Relaxed structures: Ba2NiO4

The amount of K in Ba2NiO4 was varied, by putting it in place of one Ba atom in cells of 35 and 14 atoms. In each cell the atoms and the lattice relaxed.

Ba2NiO4 (I4/mmm), relaxed in HSE06:
{"group": "I4/mmm", "cell": {"a": 3.905, "c": 13.142}, "sites": [["Ba", "4e", 0, 0, 0.3579], ["Ni", "2a", 0, 0, 0], ["O", "4c", 0, 0.5, 0], ["O", "4e", 0, 0, 0.1436]]}

K substituting for Ba in Ba2NiO4 (I4/mmm), 10% K, spin-polarized, relaxed in r2SCAN:
{"group": "I4", "cell": {"a": 8.828, "c": 13.005}, "sites": [["Ba", "2a", 0, 0, 0.9624], ["Ba", "8c", 0.0981, 0.7024, 0.4575], ["Ba", "8c", 0.1036, 0.699, 0.7414], ["K", "2a", 0, 0, 0.2405], ["Ni", "2a", 0, 0, 0.6021], ["Ni", "8c", 0.0983, 0.702, 0.1013], ["O", "2a", 0, 0, 0.4599], ["O", "2a", 0, 0, 0.746], ["O", "4b", 0, 0.5, 0.0992], ["O", "8c", 0.098, 0.2003, 0.6011], ["O", "8c", 0.0996, 0.698, 0.2439], ["O", "8c", 0.0997, 0.7002, 0.956], ["O", "8c", 0.103, 0.2065, 0.0965]]}

K substituting for Ba in Ba2NiO4 (I4/mmm), 10% K, spin-polarized, relaxed in PBEsol:
{"group": "I4", "cell": {"a": 8.769, "c": 12.824}, "sites": [["Ba", "2a", 0, 0, 0.9622], ["Ba", "8c", 0.0979, 0.7022, 0.4575], ["Ba", "8c", 0.1031, 0.6993, 0.7413], ["K", "2a", 0, 0, 0.2417], ["Ni", "2a", 0, 0, 0.602], ["Ni", "8c", 0.0982, 0.7028, 0.1018], ["O", "2a", 0, 0, 0.4588], ["O", "2a", 0, 0, 0.7474], ["O", "4b", 0, 0.5, 0.0986], ["O", "8c", 0.0984, 0.2008, 0.601], ["O", "8c", 0.0993, 0.7006, 0.9544], ["O", "8c", 0.0997, 0.6972, 0.2455], ["O", "8c", 0.1037, 0.2062, 0.0961]]}

K substituting for Ba in Ba2NiO4 (I4/mmm), 25% K, spin-polarized, relaxed in r2SCAN:
14
Lattice="-3.9506 -3.9506 0 -3.9383 3.9383 0 -1.9692 1.9692 -6.482" pbc="T T T"
O -5.872 0.001 -6.449
O -3.952 1.921 -6.449
O -7.876 2.005 -6.449
O -5.955 3.925 -6.449
O -1.969 1.969 -4.692
Ba -3.938 3.938 -4.692
Ba -3.944 -0.006 -4.599
O -5.914 1.963 -4.622
O -3.944 -0.006 -1.861
O -3.938 3.938 -1.854
Ba -5.914 1.963 -1.827
K -1.969 1.969 -1.831
Ni -3.944 -0.006 -0.036
Ni -3.938 3.938 -0.047

K substituting for Ba in Ba2NiO4 (I4/mmm), 25% K, spin-polarized, relaxed in PBEsol:
14
Lattice="-3.9183 -3.9183 0 -3.9159 3.9159 0 -1.9579 1.9579 -6.3986" pbc="T T T"
O -5.833 0.006 -6.356
O -3.924 1.915 -6.356
O -7.826 1.999 -6.356
O -5.917 3.907 -6.356
O -1.958 1.958 -4.61
Ba -3.916 3.916 -4.632
Ba -3.917 -0.001 -4.54
O -5.875 1.957 -4.544
O -3.917 -0.001 -1.858
O -3.916 3.916 -1.857
Ba -5.875 1.957 -1.8
K -1.958 1.958 -1.823
Ni -3.916 3.916 -0.053
Ni -3.917 -0.001 -0.046
